Relaxed structures: Hg3SeTe2

A uniaxial stress strained Hg3SeTe2 along [0001]. Positive strain is tensile. Indices refer to the conventional cell of the ordered crystal (P3m1). On the cubic axes of the simpler crystal in which Se and Te aren't told apart, [0001] is of the type <111>. The atoms and the rest of the lattice relaxed, so that the only stress is the imposed one.

Hg3SeTe2 (P3m1), -1.2% uniaxial strain along [0001], relaxed in PBEsol (GPAW):
{"group": "P3m1", "cell": {"a": 4.538, "c": 10.925}, "sites": [["Hg", "1a", 0, 0, 0.99], ["Hg", "1b", "1/3", "2/3", 0.6797], ["Hg", "1c", "2/3", "1/3", 0.3334], ["Se", "1a", 0, 0, 0.747], ["Te", "1b", "1/3", "2/3", 0.4222], ["Te", "1c", "2/3", "1/3", 0.0777]]}

Hg3SeTe2 (P3m1), -2.4% uniaxial strain along [0001], relaxed in PBEsol (GPAW):
{"group": "P3m1", "cell": {"a": 4.554, "c": 10.792}, "sites": [["Hg", "1a", 0, 0, 0.991], ["Hg", "1b", "1/3", "2/3", 0.6811], ["Hg", "1c", "2/3", "1/3", 0.3346], ["Se", "1a", 0, 0, 0.7456], ["Te", "1b", "1/3", "2/3", 0.4212], ["Te", "1c", "2/3", "1/3", 0.0764]]}

Hg3SeTe2 (P3m1), -3.6% uniaxial strain along [0001], relaxed in PBEsol (GPAW):
{"group": "P3m1", "cell": {"a": 4.572, "c": 10.659}, "sites": [["Hg", "1a", 0, 0, 0.9923], ["Hg", "1b", "1/3", "2/3", 0.6826], ["Hg", "1c", "2/3", "1/3", 0.336], ["Se", "1a", 0, 0, 0.744], ["Te", "1b", "1/3", "2/3", 0.4201], ["Te", "1c", "2/3", "1/3", 0.075]]}

Hg3SeTe2 (P3m1), -3.6% uniaxial strain along [0001], other dimensions held, relaxed in PBEsol (GPAW):
{"group": "P3m1", "cell": {"a": 4.522, "c": 10.659}, "sites": [["Hg", "1a", 0, 0, 0.9912], ["Hg", "1b", "1/3", "2/3", 0.6825], ["Hg", "1c", "2/3", "1/3", 0.3352], ["Se", "1a", 0, 0, 0.7442], ["Te", "1b", "1/3", "2/3", 0.4211], ["Te", "1c", "2/3", "1/3", 0.0758]]}
